Relaxed structures: MgCd3Zn2S6

In MgCd3Zn2S6, a fraction x of the S atoms was replaced by Te. Every composition used one cell of 12 atoms with 6 of these sites, and the atoms and the lattice relaxed.

MgCd3Zn2S6 (Cm), relaxed in PBEsol (GPAW):
{"group": "Cm", "cell": {"a": 20.726, "b": 3.973, "c": 6.515, "beta": 90.0}, "sites": [["Cd", "2a", 0.0533, 0.5, 0.4974], ["Cd", "2a", 0.1132, 0, 0.0002], ["Cd", "2a", 0.2801, 0.5, 0.004], ["Mg", "2a", 0.4412, 0, 0.0005], ["S", "2a", 0.0514, 0.5, 0.8825], ["S", "2a", 0.1191, 0, 0.3843], ["S", "2a", 0.2241, 0, 0.8556], ["S", "2a", 0.278, 0.5, 0.3907], ["S", "2a", 0.3916, 0.5, 0.8571], ["S", "2a", 0.4362, 0, 0.3787], ["Zn", "2a", 0.2258, 0, 0.4996], ["Zn", "2a", 0.3861, 0.5, 0.4996]]}

MgCd3Zn2S6 (Cm), relaxed in r2SCAN (VASP):
{"group": "Cm", "cell": {"a": 20.937, "b": 4.001, "c": 6.556, "beta": 90.0}, "sites": [["Cd", "2a", 0.2194, 0, 0.0037], ["Cd", "2a", 0.3869, 0.5, 0.0001], ["Cd", "2a", 0.4471, 0, 0.4973], ["Mg", "2a", 0.059, 0.5, 0.9992], ["S", "2a", 0.0643, 0.5, 0.3755], ["S", "2a", 0.1076, 0, 0.8573], ["S", "2a", 0.2217, 0, 0.3923], ["S", "2a", 0.2759, 0.5, 0.8552], ["S", "2a", 0.3804, 0.5, 0.3859], ["S", "2a", 0.4497, 0, 0.8844], ["Zn", "2a", 0.114, 0, 0.4994], ["Zn", "2a", 0.274, 0.5, 0.4997]]}

MgCd3Zn2Te2S4 (Cm), relaxed in PBEsol (GPAW):
{"group": "Cm", "cell": {"a": 21.6, "b": 4.143, "c": 6.747, "beta": 90.25}, "sites": [["Cd", "2a", 0.2198, 0, 0.0316], ["Cd", "2a", 0.3774, 0.5, 0.9866], ["Cd", "2a", 0.446, 0, 0.5265], ["Mg", "2a", 0.0691, 0.5, 0.9795], ["S", "2a", 0.0622, 0.5, 0.6113], ["S", "2a", 0.1081, 0, 0.1368], ["S", "2a", 0.2743, 0.5, 0.1494], ["S", "2a", 0.3837, 0.5, 0.6156], ["Te", "2a", 0.2212, 0, 0.6188], ["Te", "2a", 0.4493, 0, 0.1162], ["Zn", "2a", 0.1054, 0, 0.4856], ["Zn", "2a", 0.2835, 0.5, 0.492]]}

MgCd3Zn2Te2S4 (Cm), relaxed in r2SCAN (VASP):
{"group": "Cm", "cell": {"a": 21.863, "b": 4.178, "c": 6.793, "beta": 90.42}, "sites": [["Cd", "2a", 0.2193, 0, 0.032], ["Cd", "2a", 0.3774, 0.5, 0.9859], ["Cd", "2a", 0.4464, 0, 0.5274], ["Mg", "2a", 0.0685, 0.5, 0.982], ["S", "2a", 0.0628, 0.5, 0.6151], ["S", "2a", 0.1075, 0, 0.1362], ["S", "2a", 0.2744, 0.5, 0.1489], ["S", "2a", 0.3832, 0.5, 0.6133], ["Te", "2a", 0.2214, 0, 0.6175], ["Te", "2a", 0.4499, 0, 0.1151], ["Zn", "2a", 0.1057, 0, 0.4864], ["Zn", "2a", 0.2834, 0.5, 0.4904]]}

MgCd3Zn2Te4S2 (Cm), relaxed in PBEsol (GPAW):
{"group": "Cm", "cell": {"a": 22.271, "b": 4.287, "c": 7.096, "beta": 90.0}, "sites": [["Cd", "2a", 0.2208, 0, 0.0373], ["Cd", "2a", 0.3943, 0.5, 0.987], ["Cd", "2a", 0.4469, 0, 0.5222], ["Mg", "2a", 0.0475, 0.5, 0.9845], ["S", "2a", 0.2235, 0, 0.3941], ["S", "2a", 0.4446, 0, 0.8784], ["Te", "2a", 0.0638, 0.5, 0.3735], ["Te", "2a", 0.1107, 0, 0.8549], ["Te", "2a", 0.2768, 0.5, 0.8609], ["Te", "2a", 0.3809, 0.5, 0.3789], ["Zn", "2a", 0.1227, 0, 0.4876], ["Zn", "2a", 0.2674, 0.5, 0.4906]]}

MgCd3Zn2Te4S2 (Cm), relaxed in r2SCAN (VASP):
{"group": "Cm", "cell": {"a": 22.476, "b": 4.333, "c": 7.17, "beta": 90.11}, "sites": [["Cd", "2a", 0.2202, 0, 0.037], ["Cd", "2a", 0.3949, 0.5, 0.9875], ["Cd", "2a", 0.4471, 0, 0.523], ["Mg", "2a", 0.0482, 0.5, 0.9837], ["S", "2a", 0.223, 0, 0.3951], ["S", "2a", 0.4461, 0, 0.8802], ["Te", "2a", 0.064, 0.5, 0.3701], ["Te", "2a", 0.1095, 0, 0.8535], ["Te", "2a", 0.2769, 0.5, 0.8613], ["Te", "2a", 0.3805, 0.5, 0.38], ["Zn", "2a", 0.1225, 0, 0.4862], ["Zn", "2a", 0.267, 0.5, 0.4923]]}

MgCd3Zn2Te5S (Cm), relaxed in PBEsol (GPAW):
{"group": "Cm", "cell": {"a": 22.769, "b": 4.37, "c": 7.218, "beta": 90.08}, "sites": [["Cd", "2a", 0.2207, 0, 0.0413], ["Cd", "2a", 0.3844, 0.5, 0.9939], ["Cd", "2a", 0.446, 0, 0.4897], ["Mg", "2a", 0.0597, 0.5, 0.9985], ["S", "2a", 0.2232, 0, 0.3946], ["Te", "2a", 0.0664, 0.5, 0.3809], ["Te", "2a", 0.1139, 0, 0.8534], ["Te", "2a", 0.2713, 0.5, 0.8613], ["Te", "2a", 0.3772, 0.5, 0.3782], ["Te", "2a", 0.4467, 0, 0.8743], ["Zn", "2a", 0.1243, 0, 0.4896], ["Zn", "2a", 0.2661, 0.5, 0.4943]]}

MgCd3Zn2Te5S (Cm), relaxed in r2SCAN (VASP):
{"group": "Cm", "cell": {"a": 23.022, "b": 4.414, "c": 7.29, "beta": 90.08}, "sites": [["Cd", "2a", 0.2203, 0, 0.0411], ["Cd", "2a", 0.3847, 0.5, 0.9941], ["Cd", "2a", 0.4463, 0, 0.4899], ["Mg", "2a", 0.06, 0.5, 0.9971], ["S", "2a", 0.2227, 0, 0.3957], ["Te", "2a", 0.0669, 0.5, 0.3773], ["Te", "2a", 0.1131, 0, 0.8539], ["Te", "2a", 0.2715, 0.5, 0.8611], ["Te", "2a", 0.3767, 0.5, 0.3791], ["Te", "2a", 0.4476, 0, 0.8755], ["Zn", "2a", 0.1243, 0, 0.4901], ["Zn", "2a", 0.266, 0.5, 0.4952]]}

MgCd3Zn2Te6 (Cm), relaxed in PBEsol (GPAW):
{"group": "Cm", "cell": {"a": 23.183, "b": 4.458, "c": 7.351, "beta": 90.04}, "sites": [["Cd", "2a", 0.2211, 0, 0.9963], ["Cd", "2a", 0.3867, 0.5, 0.9984], ["Cd", "2a", 0.4455, 0, 0.5009], ["Mg", "2a", 0.0581, 0.5, 0.9967], ["Te", "2a", 0.0619, 0.5, 0.617], ["Te", "2a", 0.1104, 0, 0.1426], ["Te", "2a", 0.2224, 0, 0.6143], ["Te", "2a", 0.2762, 0.5, 0.1422], ["Te", "2a", 0.3826, 0.5, 0.6191], ["Te", "2a", 0.4461, 0, 0.1209], ["Zn", "2a", 0.1139, 0, 0.5011], ["Zn", "2a", 0.2749, 0.5, 0.5005]]}

MgCd3Zn2Te6 (Cm), relaxed in r2SCAN (VASP):
{"group": "Cm", "cell": {"a": 23.457, "b": 4.504, "c": 7.424, "beta": 90.03}, "sites": [["Cd", "2a", 0.2207, 0, 0.9968], ["Cd", "2a", 0.3869, 0.5, 0.9982], ["Cd", "2a", 0.4459, 0, 0.5002], ["Mg", "2a", 0.0583, 0.5, 0.9977], ["Te", "2a", 0.0623, 0.5, 0.6201], ["Te", "2a", 0.1095, 0, 0.142], ["Te", "2a", 0.2222, 0, 0.6134], ["Te", "2a", 0.2763, 0.5, 0.1428], ["Te", "2a", 0.3823, 0.5, 0.618], ["Te", "2a", 0.4471, 0, 0.1192], ["Zn", "2a", 0.1138, 0, 0.501], ["Zn", "2a", 0.2748, 0.5, 0.5007]]}
